Crystal record: Ca2N2H (C2/c)

This crystal was built from Ba2N2H (C2/c) by replacing Ba by Ca.

We optimised the atoms and lattice with plane-wave r2SCAN in our DFT code, keeping the symmetry. For comparison we relaxed it with the hybrid HSE06 (our DFT code), PBEsol (our DFT code) and the machine-learned potential PET-OMat-S.

Computing times, on virtual CPUs of a shared AMD EPYC server
Method | k-points | One run
r2SCAN (our DFT code) | 9×9×5 | 85 s on 1 CPU
PBEsol (our DFT code) | 9×9×5 | 47 s on 1 CPU
MVS (VASP) | 9×9×5 | not given
r2SCAN+D4 (VASP) | 9×9×5 | not given
HISS (our DFT code) | 9×9×5 | 47 s on 6 CPUs
HSE06 (our DFT code) | 9×9×5 | 42 s on 6 CPUs
PET-OMat-S | n/a | under 1 s on 1 CPU
One run is the wall time to compute the 10-atom cell from scratch, at fixed geometry with those k-points, plus any analysis of its bands, orbitals and charges, which differs between methods.

An atom moved by 0.9 Å as the cell relaxed, so its bonds may not be those that it was built with. HSE06 tends to make a metal's bands too wide and its moments too large, so a GGA is often nearer to measurement. The density of states is a broadened average over interpolated bands, and can be 20% or more from the value at the Fermi level itself. A review of the runs doubts the density of states from HSE06 (our DFT code) and HISS (our DFT code), as the k-mesh, or the interpolation on it, may be too coarse.

The crystal is monoclinic (C2/c). Its primitive cell in POSCAR format:
Ca2N2H
1.0
-6.5087 0.1994 -0.2183
-5.3504 -3.7116 -0.2183
1.5966 0.4729 5.9208
H N Ca
2 4 4
Direct
0.0775 0.9225 0.25
0.9225 0.0775 0.75
0.8463 0.5914 0.5161
0.1537 0.4086 0.4839
0.4086 0.1537 0.9839
0.5914 0.8463 0.0161
0.9589 0.3182 0.1151
0.0411 0.6818 0.8849
0.6818 0.0411 0.3849
0.3182 0.9589 0.6151

At 0 K, r2SCAN finds no imaginary vibration at the zone centre.

Property | r2SCAN | HSE06 | PBEsol | PET-OMat-S
Formation energy (eV/atom) | −0.719 | −0.526 | −0.710 | −0.640
Volume per atom (Å³) | 14.79 | 14.81 | 14.42 | 15.01
Bulk modulus (GPa) | n/a | 54 | 55 | 53
Density of states at E_F (states/eV per atom) | 0.30 | 0.17 | 0.32 | n/a
Shear modulus (GPa) | n/a | n/a | 31 | 29
Debye temperature from elasticity (K) | n/a | n/a | 477 | 463

It has no band gap in r2SCAN, and the states at the Fermi level are mainly N p. It has none in HISS or HSE06 either.